Relaxed structures: MgLa2ZrO6

In MgLa2ZrO6, one La atom in 8 was replaced by Sr or Ba. All runs used one cell of 40 atoms, in which the atoms and the lattice relaxed.

MgLa2ZrO6 (P21/c), relaxed in r2SCANh:
{"group": "P2_1/c", "cell": {"a": 5.661, "b": 5.772, "c": 9.837, "beta": 124.86}, "sites": [["La", "4e", 0.2378, 0.0434, 0.7489], ["Mg", "2a", 0, 0, 0], ["O", "4e", 0.1554, 0.2037, 0.45], ["O", "4e", 0.2432, 0.7066, 0.4474], ["O", "4e", 0.3476, 0.0311, 0.2508], ["Zr", "2d", 0.5, 0, 0.5]]}

Sr substituting for La in MgLa2ZrO6 (P21/c), 1 in 8, spin-polarized, relaxed in r2SCAN:
40
Lattice="5.6765 5.7802 -0.004 -5.6801 5.7838 -0.0004 -5.6309 -0.0014 8.0868" pbc="T T T"
Zr -2.816 2.899 0.011
Zr 2.82 2.894 0.012
Mg 0.002 5.772 0.001
Mg 5.669 5.779 -0.002
O -1.216 1.664 0.363
O -1.72 4.636 0.37
O 4 4.583 0.427
O -1.154 7.501 0.358
O -3.382 2.724 2.019
Sr -0.039 3.127 2.011
O -5.115 5.573 2.023
O 0.56 5.677 2.02
La -2.766 6.026 2.032
La 2.922 6.045 2.03
O -3.277 8.454 2.02
La -0.068 8.898 2.009
O -1.645 10.366 3.623
O -1.196 1.64 3.654
O -1.692 4.638 3.689
O -1.122 7.484 3.654
Mg -2.81 2.892 4.046
Zr 0.031 5.749 4.021
Zr -5.667 5.791 4.033
Mg -2.816 8.672 4.038
O -3.987 6.966 4.44
O -3.994 1.188 4.471
O -4.497 4.081 4.472
O -4.467 9.884 4.492
La -2.864 5.531 6.049
La -5.58 2.625 6.063
O -2.249 3.074 6.073
La -8.544 5.536 6.065
O -6.18 5.946 6.059
O -0.508 5.952 6.056
La -5.579 8.419 6.088
O -2.254 8.86 6.062
O -3.975 6.999 7.636
O -4.446 4.094 7.652
O -9.65 6.983 7.661
O -4.478 9.85 7.673

Sr substituting for La in MgLa2ZrO6 (P21/c), 1 in 8, spin-polarized, relaxed in PBEsol:
40
Lattice="5.6427 5.7596 -0.0022 -5.6472 5.764 -0.0026 -5.5949 -0.0012 8.041" pbc="T T T"
Zr -2.801 2.888 0.01
Zr 2.806 2.885 0.013
Mg 0.002 5.752 0
Mg 5.634 5.757 0
O -1.206 1.664 0.376
O -1.722 4.628 0.376
O 3.972 4.569 0.444
O -1.142 7.483 0.365
O -3.38 2.701 2.005
Sr -0.041 3.123 1.999
O -5.065 5.541 2.012
O 0.575 5.638 2.011
La -2.743 6.02 2.023
La 2.913 6.039 2.023
O -3.276 8.41 2.006
La -0.075 8.884 1.997
O -1.184 1.634 3.612
O -1.107 7.46 3.617
O -1.638 10.333 3.588
O -1.69 4.632 3.663
Mg -2.793 2.882 4.022
Zr 0.033 5.729 3.999
Zr -5.634 5.771 4.01
Mg -2.797 8.642 4.016
O -3.959 6.936 4.427
O -3.966 1.179 4.459
O -4.475 4.064 4.462
O -4.443 9.849 4.488
La -5.539 2.602 6.028
O -2.215 3.076 6.04
La -8.499 5.503 6.032
La -2.851 5.497 6.01
O -6.161 5.94 6.021
O -0.521 5.947 6.021
O -2.221 8.843 6.03
La -5.538 8.373 6.056
O -4.419 4.075 7.59
O -9.588 6.959 7.601
O -3.946 6.974 7.573
O -4.454 9.809 7.619

Sr substituting for La in MgLa2ZrO6 (P21/c), 1 in 8, spin-polarized, relaxed in r2SCAN+D3(BJ)-ATM:
40
Lattice="5.6647 5.7632 -0.004 -5.6691 5.7675 -0.0004 -5.6196 -0.001 8.0661" pbc="T T T"
Zr -2.811 2.89 0.011
Zr 2.814 2.886 0.013
Mg 0.001 5.756 0.001
Mg 5.658 5.761 -0.001
O -1.212 1.657 0.362
O -1.714 4.623 0.366
O 3.994 4.571 0.422
O -1.152 7.478 0.355
O -3.372 2.72 2.017
Sr -0.039 3.117 2.006
O -5.107 5.561 2.015
O 0.554 5.665 2.012
La -2.762 6.007 2.026
La 2.915 6.026 2.026
O -3.27 8.436 2.018
La -0.067 8.869 2.004
O -1.195 1.637 3.646
O -1.123 7.463 3.649
O -1.644 10.335 3.616
O -1.69 4.622 3.68
Mg -2.805 2.884 4.035
Zr 0.03 5.733 4.011
Zr -5.654 5.775 4.021
Mg -2.811 8.647 4.028
O -3.977 6.948 4.427
O -3.985 1.188 4.457
O -4.487 4.068 4.458
O -4.455 9.855 4.476
La -5.57 2.621 6.048
La -8.525 5.523 6.048
La -2.857 5.518 6.035
O -6.165 5.925 6.044
O -0.503 5.928 6.044
O -2.254 8.83 6.044
O -2.249 3.059 6.054
La -5.57 8.397 6.071
O -4.439 4.085 7.633
O -9.633 6.962 7.646
O -3.97 6.978 7.62
O -4.47 9.823 7.656

Sr substituting for La in MgLa2ZrO6 (P21/c), 1 in 8, spin-polarized, relaxed in r2SCANh:
40
Lattice="5.6651 5.7673 -0.002 -5.6703 5.7725 -0.0002 -5.6191 0.001 8.073" pbc="T T T"
Zr -2.818 2.895 0.012
Zr 2.816 2.889 0.007
Mg 0.004 5.757 0.003
Mg 5.659 5.764 0.002
O -1.218 1.658 0.361
O -1.71 4.621 0.37
O 3.991 4.57 0.43
O -1.155 7.484 0.36
O -3.375 2.722 2.015
Sr -0.041 3.122 2.006
O -5.107 5.564 2.023
O 0.557 5.666 2.019
La -2.761 6.016 2.029
La 2.916 6.035 2.027
O -3.269 8.435 2.018
La -0.068 8.88 2.008
O -1.643 10.348 3.622
O -1.195 1.637 3.652
O -1.687 4.629 3.684
O -1.124 7.467 3.652
Mg -2.807 2.887 4.038
Zr 0.036 5.737 4.012
Zr -5.657 5.778 4.027
Mg -2.811 8.657 4.034
O -3.983 6.954 4.431
O -3.987 1.188 4.461
O -4.488 4.078 4.464
O -4.459 9.868 4.487
La -2.856 5.52 6.038
O -6.166 5.934 6.048
O -0.504 5.942 6.047
La -5.571 2.62 6.054
O -2.246 3.068 6.063
La -8.528 5.527 6.052
La -5.569 8.402 6.076
O -2.252 8.843 6.056
O -4.434 4.088 7.638
O -3.966 6.988 7.625
O -9.63 6.971 7.655
O -4.468 9.831 7.665

Sr substituting for La in MgLa2ZrO6 (P21/c), 1 in 8, spin-polarized, relaxed in HSE06:
40
Lattice="5.6354 5.745 0.0166 -5.6952 5.8037 -0.0031 -5.6014 0.0385 8.0949" pbc="T T T"
Mg -5.704 5.797 0.019
Zr 2.793 8.63 0.022
O -1.263 1.636 0.385
O -1.723 4.607 0.389
O -1.242 7.472 0.417
O 3.952 4.47 0.582
O -3.391 2.738 2.008
Sr -0.132 3.164 1.996
O -5.073 5.59 2.034
La -2.723 5.982 2.024
La -0.099 8.887 2.025
O 0.54 5.668 2.055
La 2.887 6.044 2.081
O -3.312 8.583 2.071
O -1.197 1.632 3.626
O -1.676 10.346 3.62
O -1.689 4.635 3.669
O -1.161 7.47 3.658
Mg -2.812 2.908 4.045
Zr -5.68 5.818 4.015
Zr 0.015 5.758 4.06
Mg -2.808 8.686 4.129
O -4.009 7.018 4.417
O -3.992 1.228 4.514
O -4.486 4.132 4.507
O -4.472 9.934 4.543
La -2.91 5.575 6.016
O -6.204 5.993 6.04
La -5.581 2.663 6.065
O -2.2 3.104 6.08
La -8.546 5.566 6.076
O -0.562 5.955 6.085
La -5.544 8.431 6.073
O -2.269 8.876 6.101
O -4.405 4.115 7.629
O -4.01 7.03 7.606
O -9.646 7.044 7.719
O -4.497 9.861 7.689
Zr -2.771 2.897 7.99
Mg -5.621 5.801 8.088

Ba substituting for La in MgLa2ZrO6 (P21/c), 1 in 8, spin-polarized, relaxed in r2SCAN:
40
Lattice="5.7058 5.7932 -0.0066 -5.6966 5.7842 0.0048 -5.6592 -0.0057 8.1163" pbc="T T T"
Zr -2.864 2.907 0.008
O -1.282 1.602 0.31
O -1.74 4.646 0.345
O -1.124 7.517 0.317
O 4.035 4.593 0.43
O -3.386 2.719 2.027
Ba 0.003 3.041 2.036
O -5.139 5.62 2.041
O 0.554 5.744 2.03
La -2.77 6.024 2.027
La 2.923 6.023 2.03
O -3.143 8.473 2.024
La -0.092 8.883 2.006
O -1.631 10.374 3.631
O -1.288 1.584 3.739
O -1.714 4.673 3.723
O -1.098 7.512 3.703
Zr 0.029 5.771 4.049
Mg -2.858 2.904 4.076
Zr -5.655 5.734 4.065
Mg -2.797 8.68 4.071
O -4.029 6.99 4.44
O -4.029 1.2 4.516
O -4.517 4.076 4.507
O -4.457 9.915 4.513
La -5.62 2.622 6.105
O -2.238 3.092 6.088
La -8.581 5.54 6.09
La -2.85 5.562 6.077
O -6.213 5.94 6.068
O -0.497 5.958 6.083
La -5.59 8.42 6.107
O -2.263 8.87 6.089
O -4.008 7.018 7.64
O -4.436 4.118 7.666
O -9.691 7.001 7.721
O -4.499 9.861 7.7
Zr -2.796 2.899 8.092
Mg -5.652 5.777 8.107
Mg -5.655 11.547 8.11

Ba substituting for La in MgLa2ZrO6 (P21/c), 1 in 8, spin-polarized, relaxed in PBEsol:
40
Lattice="5.6727 5.7679 -0.0052 -5.6667 5.762 0.0019 -5.625 -0.0052 8.07" pbc="T T T"
Zr -2.848 2.894 0.006
O -1.276 1.6 0.329
O -1.114 7.492 0.324
O -1.739 4.631 0.356
O 4.012 4.57 0.454
O -3.39 2.697 2.01
Ba 0 3.04 2.022
O -5.085 5.578 2.027
O 0.566 5.706 2.022
La -2.751 6.007 2.021
La 2.918 6.017 2.026
O -3.145 8.421 2.012
La -0.095 8.868 1.998
O -1.624 10.324 3.589
O -1.273 1.572 3.683
O -1.713 4.661 3.697
O -1.091 7.482 3.665
Mg -2.833 2.885 4.05
Zr -5.642 5.728 4.037
Zr 0.029 5.748 4.028
Mg -2.782 8.644 4.05
O -4.004 6.96 4.426
O -4.014 1.196 4.513
O -4.493 4.063 4.496
O -4.437 9.875 4.506
La -2.852 5.52 6.028
O -6.19 5.92 6.037
O -0.522 5.952 6.048
La -5.577 2.606 6.062
O -2.204 3.089 6.055
La -8.535 5.511 6.057
La -5.551 8.366 6.072
O -2.231 8.852 6.055
O -4.406 4.095 7.608
O -3.983 6.99 7.572
O -4.475 9.817 7.636
O -9.634 6.973 7.66
Zr -2.774 2.886 8.045
Mg -5.618 5.75 8.058
Mg -5.625 11.501 8.061

Ba substituting for La in MgLa2ZrO6 (P21/c), 1 in 8, spin-polarized, relaxed in r2SCAN+D3(BJ)-ATM:
40
Lattice="5.6929 5.7766 -0.0059 -5.6861 5.7701 0.0054 -5.6475 -0.0036 8.0947" pbc="T T T"
Zr -2.855 2.896 0.01
O -1.278 1.598 0.305
O -1.735 4.636 0.341
O -1.127 7.494 0.314
O 4.027 4.581 0.425
O -3.376 2.716 2.026
Ba 0.003 3.034 2.03
O -5.133 5.609 2.034
O 0.547 5.736 2.021
La -2.764 6.009 2.02
La 2.914 6.004 2.024
O -3.137 8.455 2.023
La -0.09 8.856 2
O -1.632 10.348 3.626
O -1.285 1.585 3.737
O -1.712 4.659 3.713
O -1.098 7.494 3.7
Zr 0.029 5.755 4.037
Mg -2.854 2.9 4.066
Zr -5.641 5.717 4.055
Mg -2.793 8.658 4.061
O -4.019 6.974 4.428
O -4.015 1.198 4.5
O -4.508 4.064 4.494
O -4.447 9.888 4.497
La -5.612 2.613 6.091
O -2.239 3.084 6.069
La -8.567 5.526 6.076
La -2.84 5.553 6.066
O -6.202 5.926 6.053
O -0.49 5.935 6.067
La -5.58 8.401 6.093
O -2.264 8.844 6.071
O -4.431 4.112 7.649
O -4.006 7 7.622
O -9.677 6.985 7.704
O -4.492 9.837 7.685
Zr -2.792 2.894 8.071
Mg -5.643 5.765 8.085
Mg -5.647 11.519 8.091

Ba substituting for La in MgLa2ZrO6 (P21/c), 1 in 8, spin-polarized, relaxed in r2SCANh:
40
Lattice="5.6921 5.7941 -0.0027 -5.6892 5.7913 0.0058 -5.6467 0.0008 8.094" pbc="T T T"
Zr -2.847 2.896 0.024
Mg -0.005 11.562 0.015
O -1.273 1.616 0.297
O -1.748 4.654 0.329
O -1.133 7.524 0.313
O 4.013 4.6 0.406
O -3.376 2.714 2.034
Ba 0.021 3.068 2.012
O 0.538 5.751 2.014
La 2.885 6.001 2.003
La -2.759 6.051 2.008
O -3.128 8.494 2.017
La -0.101 8.874 1.981
O -5.146 5.64 2.053
O -1.647 10.428 3.64
O -1.713 4.692 3.707
O -1.076 7.528 3.714
O -1.284 1.632 3.771
Zr 0.034 5.776 4.029
Mg -2.888 2.948 4.068
Zr -5.6 5.678 4.074
Mg -2.789 8.693 4.058
O -4.024 6.982 4.431
O -3.964 1.177 4.471
O -4.52 4.059 4.519
O -4.462 9.914 4.485
O -6.253 6.009 6.013
La -5.629 2.587 6.121
O -2.236 3.116 6.063
La -8.593 5.515 6.085
La -2.801 5.588 6.094
O -0.455 5.95 6.063
La -5.567 8.437 6.107
O -2.275 8.861 6.078
O -4.007 7.02 7.624
O -4.445 4.117 7.661
O -9.677 7.013 7.712
O -4.499 9.861 7.713
Zr -2.792 2.905 8.061
Mg -5.653 5.795 8.073

Ba substituting for La in MgLa2ZrO6 (P21/c), 1 in 8, spin-polarized, relaxed in HSE06:
40
Lattice="5.687 5.8076 0.0002 -5.6834 5.8042 0.0049 -5.6386 0.0019 8.0928" pbc="T T T"
Zr -2.843 2.903 0.025
Mg -0.005 11.588 0.019
O -1.271 1.629 0.317
O -1.757 4.666 0.338
O -1.127 7.549 0.321
O 4.002 4.61 0.419
O -3.387 2.707 2.028
Ba 0.023 3.093 2.011
O 0.553 5.742 2.022
La 2.885 6.026 2.001
La -2.749 6.077 2.01
O -3.136 8.499 2.01
La -0.108 8.909 1.978
O -5.123 5.64 2.06
O -1.641 10.459 3.626
O -1.714 4.717 3.704
O -1.065 7.546 3.697
O -1.271 1.643 3.763
Zr 0.036 5.794 4.031
Mg -2.891 2.959 4.068
Zr -5.589 5.684 4.076
Mg -2.782 8.713 4.058
O -4.02 6.988 4.442
O -3.961 1.173 4.481
O -4.521 4.069 4.533
O -4.466 9.937 4.5
O -6.265 6.041 5.998
La -5.615 2.579 6.122
O -2.217 3.137 6.068
La -8.591 5.515 6.085
La -2.798 5.587 6.092
O -0.469 5.983 6.061
La -5.55 8.442 6.109
O -2.256 8.893 6.085
O -3.991 7.035 7.614
O -4.439 4.116 7.653
O -9.658 7.032 7.697
O -4.492 9.876 7.706
Zr -2.784 2.911 8.058
Mg -5.645 5.808 8.073
